Computed properties of GeHfO4 (P63mc)

This crystal was built from GeSiO4 (P63mc; itself made from SiO2 by substitution) by replacing Si by Hf.

How was it computed?
We optimised the atoms and lattice with plane-wave r2SCAN in VASP, keeping the symmetry. We then ran the hybrid HSE06@PBE (GPAW) on the result. For comparison we relaxed it with PBE (VASP).

Computing times, on virtual CPUs of a shared server
Method | k-points | One run
r2SCAN (VASP) | 5×5×3 | not given
r2SCAN (GPAW) | 5×5×3 | 22 min on 8 CPUs
PBE (VASP) | 5×5×3 | not given
HSE06@PBE (GPAW) | 3×3×2 | 3.4 min on 4 CPUs
One run is the wall time to compute the 12-atom cell from scratch, at fixed geometry with those k-points, plus any analysis of its bands, orbitals and charges, which differs between methods.

Where are the atoms?
data_GeHfO4
_symmetry_space_group_name_H-M 'P63mc'
_symmetry_Int_Tables_number 186
_cell_length_a 5.974
_cell_length_b 5.974
_cell_length_c 9.748
_cell_angle_alpha 90
_cell_angle_beta 90
_cell_angle_gamma 120
loop_
_atom_site_label
_atom_site_fract_x
_atom_site_fract_y
_atom_site_fract_z
O1 0.0172 0.5086 0.0031
O2 0.3333 0.6667 0.2405
Hf1 0.3333 0.6667 0.4377
Ge1 0.3333 0.6667 0.0626

Hf has 4 O at 1.92 Å; Ge has 4 O at 1.74 Å.

What is known of its stability?
At 0 K, PBE finds a vibration that is very soft or unstable.

What does the calculation predict?
Property | r2SCAN | HSE06@PBE | PBE
Band gap (eV) | 5.19 | 6.27 | 4.49
Formation energy (eV/atom) | −2.665 | n/a | −2.489
Volume per atom (Å³) | 25.11 | n/a | 25.68
Harmonic-mean electron mass (m_e) | 0.697 | n/a | 0.739
Mean electronic permittivity | n/a | n/a | 2.30
Highest TO phonon at Γ (cm⁻¹) | n/a | n/a | 995

In r2SCAN the gap is direct; the valence edge is mainly O p; the conduction edge is mainly O s and Hf s. mBJ in the program VASP has no result, as it failed a test of convergence.

What has been measured?
A sample of this composition has been made, with a cell that fits I41/a (quoted by Shwetha et al., 2014).